Relaxed structures: BaSi

Films of BaSi with (010) faces were cut to different thicknesses. Each has the bulk's composition, and bare surfaces. The in-plane lattice was held at the bulk's, and all atoms relaxed.

BaSi (Pnma), relaxed in PBEsol:
{"group": "Pnma", "cell": {"a": 9.211, "b": 4.07, "c": 6.357}, "sites": [["Ba", "4c", 0.1795, 0.25, 0.099], ["Si", "4c", 0.0243, 0.25, 0.6037]]}

The (010) surface of BaSi (Pnma), 4.1 Å film, relaxed in PBEsol:
8
Lattice="6.3571 0 0 0 9.2078 0 0 0 15.0351" pbc="T T F"
Ba 0.582 1.692 6.235
Ba 2.597 6.296 6.235
Si 4.021 0.342 6.851
Si 5.514 4.945 6.851
Si 0.843 4.262 8.184
Si 2.336 8.866 8.184
Ba 3.761 2.911 8.8
Ba 5.775 7.515 8.8

The (010) surface of BaSi (Pnma), 6.1 Å film, relaxed in PBEsol:
12
Lattice="6.3571 0 0 0 9.2078 0 0 0 17.0702" pbc="T T F"
Ba 0.584 1.665 6.268
Ba 2.594 6.268 6.268
Si 3.696 0.257 6.655
Si 5.84 4.861 6.655
Ba 3.914 2.932 8.535
Si 0.802 4.314 8.535
Ba 5.622 7.535 8.535
Si 2.377 8.918 8.535
Si 3.696 0.257 10.415
Si 5.84 4.861 10.415
Ba 0.584 1.665 10.803
Ba 2.594 6.268 10.803

The (010) surface of BaSi (Pnma), 8.1 Å film, relaxed in PBEsol:
16
Lattice="6.3571 0 0 0 9.2078 0 0 0 19.1054" pbc="T T F"
Ba 0.561 1.76 6.176
Ba 2.617 6.364 6.176
Si 3.781 0.315 6.558
Si 5.755 4.919 6.558
Ba 3.821 2.981 8.494
Si 0.586 4.366 8.505
Ba 5.715 7.585 8.494
Si 2.593 8.97 8.505
Si 3.765 0.238 10.601
Ba 0.642 1.623 10.611
Si 5.771 4.842 10.601
Ba 2.536 6.227 10.611
Si 0.602 4.289 12.548
Si 2.576 8.893 12.548
Ba 3.74 2.844 12.929
Ba 5.796 7.448 12.929

The (010) surface of BaSi (Pnma), 10.2 Å film, relaxed in PBEsol:
20
Lattice="6.3571 0 0 0 9.2078 0 0 0 21.1405" pbc="T T F"
Ba 0.586 1.678 6.168
Ba 2.593 6.282 6.168
Si 3.726 0.249 6.558
Si 5.81 4.853 6.558
Ba 3.87 2.95 8.459
Si 0.693 4.357 8.496
Ba 5.665 7.554 8.459
Si 2.486 8.961 8.496
Si 3.71 0.21 10.57
Ba 0.627 1.621 10.57
Si 5.826 4.814 10.57
Ba 2.551 6.225 10.57
Si 0.693 4.357 12.644
Si 2.486 8.961 12.644
Ba 3.87 2.95 12.682
Ba 5.665 7.554 12.682
Si 3.726 0.249 14.582
Si 5.81 4.853 14.582
Ba 0.586 1.678 14.973
Ba 2.593 6.282 14.973
